Relaxed structures: In2TeSe

Biaxial strain was applied to In2TeSe in the (010) plane. Positive strain is tensile. Indices refer to the conventional cell of the ordered crystal (Fmmm). On the tetragonal axes of the simpler crystal in which Se and Te aren't told apart, (010) is of the type {110}. The atoms and the rest of the lattice relaxed, so that the only stress is the imposed one.

In2TeSe (Fmmm), unstable to distortion according to a learned potential, relaxed in PBEsol (Quantum ESPRESSO):
{"group": "Fmmm", "cell": {"a": 6.92, "b": 11.467, "c": 11.538}, "sites": [["In", "8f", 0.25, 0.25, 0.25], ["In", "8g", 0.2396, 0, 0.5], ["Se", "8i", 0, 0, 0.3227], ["Te", "8h", 0, 0.1883, 0]]}

In2TeSe (Fmmm), unstable to distortion according to a learned potential, relaxed in SCAN+rVV10 (VASP):
{"group": "Fmmm", "cell": {"a": 6.994, "b": 11.726, "c": 11.727}, "sites": [["In", "8f", 0.25, 0.25, 0.25], ["In", "8g", 0.2389, 0, 0.5], ["Se", "8h", 0, 0.1725, 0.5], ["Te", "8i", 0, 0, 0.1821]]}

In2TeSe (Fmmm), unstable to distortion according to a learned potential, relaxed in HSE06 (VASP):
{"group": "Fmmm", "cell": {"a": 7.037, "b": 11.839, "c": 11.929}, "sites": [["In", "8f", 0.25, 0.25, 0.25], ["In", "8g", 0.2396, 0, 0.5], ["Se", "8i", 0, 0, 0.3318], ["Te", "8h", 0, 0.1802, 0]]}

In2TeSe (Fmmm), unstable to distortion according to a learned potential, relaxed in vdW-DF-cx (SIESTA):
{"group": "Fmmm", "cell": {"a": 7.054, "b": 11.69, "c": 11.696}, "sites": [["In", "8f", 0.25, 0.25, 0.25], ["In", "8g", 0.24, 0, 0.5], ["Se", "8i", 0, 0, 0.323], ["Te", "8h", 0, 0.1865, 0]]}

In2TeSe (Fmmm), -0.75% biaxial strain in the (010) plane, relaxed in r2SCAN (VASP):
{"group": "Fmmm", "cell": {"a": 6.996, "b": 11.788, "c": 11.957}, "sites": [["In", "8f", 0.25, 0.25, 0.25], ["In", "8g", 0.2399, 0, 0.5], ["Se", "8h", 0, 0.1714, 0.5], ["Te", "8i", 0, 0, 0.1799]]}

In2TeSe (Fmmm), -0.75% biaxial strain in the (010) plane, relaxed in PBEsol (Quantum ESPRESSO):
{"group": "Fmmm", "cell": {"a": 6.868, "b": 11.452, "c": 11.524}, "sites": [["In", "8f", 0.25, 0.25, 0.25], ["In", "8g", 0.24, 0, 0.5], ["Se", "8h", 0, 0.1789, 0.5], ["Te", "8i", 0, 0, 0.1882]]}

In2TeSe (Fmmm), -0.75% biaxial strain in the (010) plane, relaxed in SCAN+rVV10 (VASP):
{"group": "Fmmm", "cell": {"a": 6.944, "b": 11.637, "c": 11.783}, "sites": [["In", "8f", 0.25, 0.25, 0.25], ["In", "8g", 0.2398, 0, 0.5], ["Se", "8h", 0, 0.174, 0.5], ["Te", "8i", 0, 0, 0.1821]]}

In2TeSe (Fmmm), -0.75% biaxial strain in the (010) plane, relaxed in HSE06 (VASP):
{"group": "Fmmm", "cell": {"a": 6.986, "b": 11.844, "c": 11.898}, "sites": [["In", "8f", 0.25, 0.25, 0.25], ["In", "8g", 0.2399, 0, 0.5], ["Se", "8h", 0, 0.1697, 0.5], ["Te", "8i", 0, 0, 0.1801]]}

In2TeSe (Fmmm), -0.75% biaxial strain in the (010) plane, relaxed in vdW-DF-cx (SIESTA):
{"group": "Fmmm", "cell": {"a": 7.001, "b": 11.608, "c": 11.753}, "sites": [["In", "8f", 0.25, 0.25, 0.25], ["In", "8g", 0.2405, 0, 0.5], ["Se", "8h", 0, 0.1785, 0.5], ["Te", "8i", 0, 0, 0.1863]]}

In2TeSe (Fmmm), -1.5% biaxial strain in the (010) plane, relaxed in r2SCAN (VASP):
{"group": "Fmmm", "cell": {"a": 6.943, "b": 11.699, "c": 12.028}, "sites": [["In", "8f", 0.25, 0.25, 0.25], ["In", "8g", 0.2403, 0, 0.5], ["Se", "8h", 0, 0.1729, 0.5], ["Te", "8i", 0, 0, 0.1796]]}

In2TeSe (Fmmm), -1.5% biaxial strain in the (010) plane, relaxed in PBEsol (Quantum ESPRESSO):
{"group": "Fmmm", "cell": {"a": 6.817, "b": 11.366, "c": 11.581}, "sites": [["In", "8f", 0.25, 0.25, 0.25], ["In", "8g", 0.2405, 0, 0.5], ["Se", "8h", 0, 0.1806, 0.5], ["Te", "8i", 0, 0, 0.1882]]}

In2TeSe (Fmmm), -1.5% biaxial strain in the (010) plane, relaxed in SCAN+rVV10 (VASP):
{"group": "Fmmm", "cell": {"a": 6.891, "b": 11.549, "c": 11.846}, "sites": [["In", "8f", 0.25, 0.25, 0.25], ["In", "8g", 0.2406, 0, 0.5], ["Se", "8h", 0, 0.1755, 0.5], ["Te", "8i", 0, 0, 0.182]]}

In2TeSe (Fmmm), -1.5% biaxial strain in the (010) plane, relaxed in HSE06 (VASP):
{"group": "Fmmm", "cell": {"a": 6.933, "b": 11.754, "c": 11.969}, "sites": [["In", "8f", 0.25, 0.25, 0.25], ["In", "8g", 0.2403, 0, 0.5], ["Se", "8h", 0, 0.1713, 0.5], ["Te", "8i", 0, 0, 0.1798]]}

In2TeSe (Fmmm), -1.5% biaxial strain in the (010) plane, relaxed in vdW-DF-cx (SIESTA):
{"group": "Fmmm", "cell": {"a": 6.948, "b": 11.52, "c": 11.821}, "sites": [["In", "8f", 0.25, 0.25, 0.25], ["In", "8g", 0.2408, 0, 0.5], ["Se", "8h", 0, 0.1802, 0.5], ["Te", "8i", 0, 0, 0.1859]]}

In2TeSe (Fmmm), -2.25% biaxial strain in the (010) plane, relaxed in r2SCAN (VASP):
{"group": "Fmmm", "cell": {"a": 6.89, "b": 11.61, "c": 12.103}, "sites": [["In", "8f", 0.25, 0.25, 0.25], ["In", "8g", 0.2407, 0, 0.5], ["Se", "8h", 0, 0.1745, 0.5], ["Te", "8i", 0, 0, 0.1793]]}

In2TeSe (Fmmm), -2.25% biaxial strain in the (010) plane, relaxed in PBEsol (Quantum ESPRESSO):
{"group": "Fmmm", "cell": {"a": 6.765, "b": 11.279, "c": 11.633}, "sites": [["In", "8f", 0.25, 0.25, 0.25], ["In", "8g", 0.2408, 0, 0.5], ["Se", "8h", 0, 0.1824, 0.5], ["Te", "8i", 0, 0, 0.1884]]}

In2TeSe (Fmmm), -2.25% biaxial strain in the (010) plane, relaxed in SCAN+rVV10 (VASP):
{"group": "Fmmm", "cell": {"a": 6.839, "b": 11.461, "c": 11.915}, "sites": [["In", "8f", 0.25, 0.25, 0.25], ["In", "8g", 0.2412, 0, 0.5], ["Se", "8h", 0, 0.177, 0.5], ["Te", "8i", 0, 0, 0.1819]]}

In2TeSe (Fmmm), -2.25% biaxial strain in the (010) plane, relaxed in HSE06 (VASP):
{"group": "Fmmm", "cell": {"a": 6.88, "b": 11.665, "c": 12.017}, "sites": [["In", "8f", 0.25, 0.25, 0.25], ["In", "8g", 0.2407, 0, 0.5], ["Se", "8h", 0, 0.173, 0.5], ["Te", "8i", 0, 0, 0.1798]]}

In2TeSe (Fmmm), -2.25% biaxial strain in the (010) plane, relaxed in vdW-DF-cx (SIESTA):
{"group": "Fmmm", "cell": {"a": 6.895, "b": 11.433, "c": 11.869}, "sites": [["In", "8f", 0.25, 0.25, 0.25], ["In", "8g", 0.2413, 0, 0.5], ["Se", "8h", 0, 0.1817, 0.5], ["Te", "8i", 0, 0, 0.186]]}

In2TeSe (Fmmm), -2.25% biaxial strain in the (010) plane, other dimensions held, relaxed in r2SCAN (VASP):
{"group": "Fmmm", "cell": {"a": 6.89, "b": 11.61, "c": 11.894}, "sites": [["In", "8f", 0.25, 0.25, 0.25], ["In", "8g", 0.2403, 0, 0.5], ["Se", "8h", 0, 0.1748, 0.5], ["Te", "8i", 0, 0, 0.1817]]}

In2TeSe (Fmmm), -2.25% biaxial strain in the (010) plane, other dimensions held, relaxed in PBEsol (Quantum ESPRESSO):
{"group": "Fmmm", "cell": {"a": 6.765, "b": 11.279, "c": 11.466}, "sites": [["In", "8f", 0.25, 0.25, 0.25], ["In", "8g", 0.2405, 0, 0.5], ["Se", "8h", 0, 0.1829, 0.5], ["Te", "8i", 0, 0, 0.1908]]}

In2TeSe (Fmmm), -2.25% biaxial strain in the (010) plane, other dimensions held, relaxed in SCAN+rVV10 (VASP):
{"group": "Fmmm", "cell": {"a": 6.839, "b": 11.461, "c": 11.726}, "sites": [["In", "8f", 0.25, 0.25, 0.25], ["In", "8g", 0.2409, 0, 0.5], ["Se", "8h", 0, 0.1773, 0.5], ["Te", "8i", 0, 0, 0.1841]]}

In2TeSe (Fmmm), -2.25% biaxial strain in the (010) plane, other dimensions held, relaxed in HSE06 (VASP):
{"group": "Fmmm", "cell": {"a": 6.88, "b": 11.665, "c": 11.843}, "sites": [["In", "8f", 0.25, 0.25, 0.25], ["In", "8g", 0.2404, 0, 0.5], ["Se", "8h", 0, 0.1732, 0.5], ["Te", "8i", 0, 0, 0.1819]]}

In2TeSe (Fmmm), -2.25% biaxial strain in the (010) plane, other dimensions held, relaxed in vdW-DF-cx (SIESTA):
{"group": "Fmmm", "cell": {"a": 6.895, "b": 11.433, "c": 11.69}, "sites": [["In", "8f", 0.25, 0.25, 0.25], ["In", "8g", 0.2409, 0, 0.5], ["Se", "8h", 0, 0.182, 0.5], ["Te", "8i", 0, 0, 0.1881]]}
